Relaxed structures from a DFT study of interstitial C in MoS2 (R3m)

They can include metastable forms and reference structures, such as a clean host or a free molecule. Learned potentials proposed many of the starting structures, and made any amorphous part.

A periodic cell (CMo16S32, net moment 2 μB), relaxed in DD-RSH-CAM:
49
Lattice="6.3508 -3.6667 -6.1949 0 7.3333 -6.1949 6.3508 3.6667 6.1949" pbc="T T T"
Mo 6.379 3.679 -12.248
S 6.358 -1.866 -7.666
S 4.802 0.918 -7.697
S 3.198 3.697 -7.696
S 6.406 3.698 -7.696
S 9.595 3.737 -7.662
S 1.564 6.435 -7.664
S 4.803 6.427 -7.723
S 8.04 6.435 -7.663
C 11.155 6.443 -7.163
Mo 3.218 1.851 -6.175
Mo 6.39 1.851 -6.176
Mo 4.804 4.599 -6.174
Mo 4.804 -0.902 -6.14
Mo 1.626 4.602 -6.138
Mo 7.983 4.602 -6.137
Mo 11.156 4.612 -6.055
Mo 9.579 7.347 -6.054
S 6.404 -1.777 -4.591
S 7.978 0.933 -4.649
S 4.804 0.951 -4.631
S 3.228 3.677 -4.629
S 6.379 3.677 -4.629
S 9.544 3.654 -4.59
S 1.665 6.428 -4.591
S 4.803 6.436 -4.647
S 7.942 6.428 -4.59
S 11.154 6.436 -4.475
S 3.196 1.842 -1.542
S 6.409 1.842 -1.541
S 9.597 1.802 -1.47
S 1.619 4.61 -1.529
S 4.802 4.623 -1.54
S 7.985 4.609 -1.528
S 6.361 7.403 -1.468
Mo 3.212 0.003 0.005
Mo 6.395 0.004 0.007
Mo 1.613 2.769 0.002
Mo 4.804 2.766 -0.025
Mo 7.995 2.77 0.004
Mo 3.208 5.525 0.008
Mo 6.401 5.525 0.008
S 3.195 1.841 1.489
S 6.41 1.843 1.492
S 4.804 4.618 1.497
S 7.98 4.601 1.547
S 9.554 1.89 1.605
S 6.415 7.321 1.605
S 4.792 2.748 3.616

A periodic cell (CMo16S32, charge +2), relaxed in DD-RSH-CAM:
49
Lattice="6.3508 -3.6667 -6.1949 0 7.3333 -6.1949 6.3508 3.6667 6.1949" pbc="T T T"
S 6.332 4.266 -8.315
S 6.353 -1.829 -7.71
S 4.78 0.88 -7.671
S 7.927 0.878 -7.671
C 6.351 3.17 -7.177
Mo 4.813 4.593 -6.302
Mo 7.89 4.593 -6.308
Mo 3.174 1.824 -6.186
Mo 6.354 1.68 -6.013
S 6.354 -1.844 -4.686
S 3.207 3.691 -4.719
S 9.495 3.694 -4.723
S 1.59 6.393 -4.667
S 4.779 6.388 -4.693
S 7.927 6.387 -4.696
S 11.113 6.392 -4.67
S 4.668 0.854 -4.569
S 8.041 0.855 -4.568
S 6.353 3.717 -4.632
S 1.588 -0.902 -1.557
S 4.734 -0.793 -1.55
S 7.968 -0.794 -1.554
S 3.182 7.3 -1.571
S 6.352 7.329 -1.562
S 9.52 7.3 -1.568
S 3.181 1.847 -1.524
S 9.524 1.849 -1.526
S 6.352 1.869 -1.532
S 4.763 4.573 -1.531
S 7.943 4.573 -1.531
Mo 3.169 0.007 0.002
Mo 6.353 0.037 0
Mo 9.536 0.007 -0.003
Mo 1.617 2.726 0.03
Mo 11.09 2.727 0.029
Mo 4.77 2.752 0.02
Mo 7.937 2.752 0.019
Mo 3.182 5.491 0.007
Mo 6.353 5.503 -0.011
Mo 4.757 8.247 -0.039
Mo 7.947 8.246 -0.037
Mo 6.353 10.982 -0.008
S 4.783 4.598 1.542
S 7.923 4.597 1.542
S 6.35 7.345 1.504
S 3.202 1.807 1.565
S 6.354 1.842 1.559
S 9.505 1.806 1.563
S 4.766 2.765 4.635

A periodic cell (CMo16S32, charge +4), relaxed in DD-RSH-CAM:
49
Lattice="6.3508 -3.6667 -6.1949 0 7.3333 -6.1949 6.3508 3.6667 6.1949" pbc="T T T"
S 6.334 3.664 -7.75
Mo 7.94 -0.844 -6.214
Mo 6.344 1.811 -6.226
Mo 4.735 4.599 -6.227
Mo 7.94 4.587 -6.23
Mo 3.246 7.296 -6.223
Mo 12.635 7.295 -6.22
S 4.765 0.903 -4.679
S 7.94 0.963 -4.674
S 3.164 3.677 -4.679
S 6.339 3.669 -4.704
S 9.54 3.669 -4.705
S 4.79 6.401 -4.663
S 7.94 6.433 -4.703
S 11.09 6.4 -4.662
S 6.422 -1.866 -4.472
S 1.59 6.476 -4.478
S 4.763 -0.914 -1.593
S 7.939 -0.896 -1.554
S 6.347 1.868 -1.569
S 9.532 1.869 -1.567
S 1.588 4.593 -1.579
S 4.789 4.568 -1.569
S 11.089 4.567 -1.567
S 3.193 7.331 -1.556
S 6.38 7.318 -1.57
S 9.498 7.318 -1.57
S 1.587 -0.913 -1.547
S 0.006 1.833 -1.547
S 3.17 1.834 -1.549
S 7.939 4.579 -1.547
Mo 6.322 0.017 -0.03
Mo 9.558 0.017 -0.029
Mo 4.764 2.748 -0.037
Mo 7.94 2.747 -0.009
Mo 11.116 2.748 -0.035
Mo 3.184 5.478 -0.032
Mo 6.353 5.496 -0.007
Mo 9.526 5.496 -0.006
Mo 7.94 8.248 -0.038
Mo 4.794 8.267 -0.032
C 1.589 0.907 1.354
S 6.332 1.834 1.516
S 9.546 1.835 1.517
S 4.763 4.569 1.515
S 7.939 4.576 1.533
S 6.364 7.343 1.515
S 3.112 1.802 1.719
S 4.765 2.754 4.603

A periodic cell (CMo16S32, charge +3, net moment 1 μB), relaxed in DD-RSH-CAM:
49
Lattice="6.3508 -3.6667 -6.1949 0 7.3333 -6.1949 6.3508 3.6667 6.1949" pbc="T T T"
S 6.343 3.663 -7.751
Mo 7.94 -0.864 -6.215
Mo 6.351 1.816 -6.224
Mo 4.751 4.593 -6.224
Mo 7.94 4.586 -6.225
Mo 3.222 7.312 -6.222
Mo 12.658 7.312 -6.219
S 4.765 0.904 -4.685
S 7.94 0.953 -4.673
S 3.167 3.678 -4.684
S 6.346 3.665 -4.696
S 9.534 3.665 -4.697
S 4.787 6.402 -4.674
S 7.939 6.428 -4.695
S 11.092 6.401 -4.672
S 6.401 -1.857 -4.486
S 1.59 6.467 -4.499
S 1.587 -0.907 -1.556
S 4.766 -0.916 -1.579
S 7.939 -0.903 -1.553
S 0.01 1.834 -1.557
S 3.165 1.835 -1.559
S 6.348 1.857 -1.567
S 9.532 1.857 -1.565
S 1.588 4.591 -1.576
S 4.78 4.573 -1.567
S 7.939 4.582 -1.552
S 11.099 4.572 -1.565
S 3.185 7.33 -1.556
S 6.366 7.326 -1.57
S 9.513 7.326 -1.57
Mo 6.334 0.009 -0.027
Mo 9.546 0.009 -0.026
Mo 4.758 2.743 -0.042
Mo 7.94 2.75 -0.015
Mo 11.122 2.743 -0.039
Mo 3.178 5.482 -0.029
Mo 6.353 5.499 -0.016
Mo 9.526 5.499 -0.015
Mo 4.778 8.26 -0.029
Mo 7.94 8.252 -0.044
C 1.588 0.915 1.447
S 6.336 1.835 1.511
S 9.542 1.836 1.512
S 4.763 4.57 1.509
S 7.939 4.582 1.522
S 6.362 7.344 1.511
S 3.129 1.809 1.705
S 4.762 2.751 4.618

A periodic cell (CMo16S32), relaxed in DD-RSH-CAM:
49
Lattice="6.3508 -3.6667 -6.1949 0 7.3333 -6.1949 6.3508 3.6667 6.1949" pbc="T T T"
Mo 6.383 3.721 -12.241
S 6.352 -1.843 -7.667
S 4.804 0.936 -7.691
S 7.963 0.95 -7.72
S 3.22 3.705 -7.71
S 6.389 3.707 -7.708
S 9.507 3.651 -7.685
S 1.542 6.452 -7.677
S 8.067 6.456 -7.667
C 11.152 6.656 -7.152
Mo 3.219 1.871 -6.171
Mo 6.39 1.871 -6.171
Mo 1.639 4.606 -6.164
Mo 4.804 4.619 -6.179
Mo 7.968 4.607 -6.159
Mo 4.804 -0.875 -6.13
Mo 9.576 7.392 -6.034
S 9.574 3.691 -4.652
S 4.802 6.461 -4.658
S 6.407 -1.742 -4.578
S 7.971 0.94 -4.639
S 4.805 0.976 -4.622
S 3.227 3.7 -4.63
S 6.379 3.698 -4.628
S 1.668 6.428 -4.603
S 7.939 6.428 -4.595
S 11.157 6.419 -4.512
S 4.764 9.4 -2.306
S 4.807 -0.89 -1.534
S 9.603 1.822 -1.467
S 3.193 1.854 -1.548
S 6.417 1.853 -1.544
S 4.804 4.614 -1.526
S 7.995 4.614 -1.523
S 6.444 7.317 -1.49
Mo 3.202 0.017 -0.007
Mo 6.406 0.02 0.001
Mo 1.608 2.785 0.002
Mo 4.805 2.767 -0.019
Mo 8 2.786 0.008
Mo 3.203 5.508 0.028
Mo 6.405 5.508 0.028
Mo 4.802 8.312 -0.01
S 3.188 1.854 1.478
S 6.419 1.859 1.488
S 6.385 7.359 1.541
S 9.556 1.931 1.624
S 4.804 4.579 1.554
S 7.989 4.611 1.558
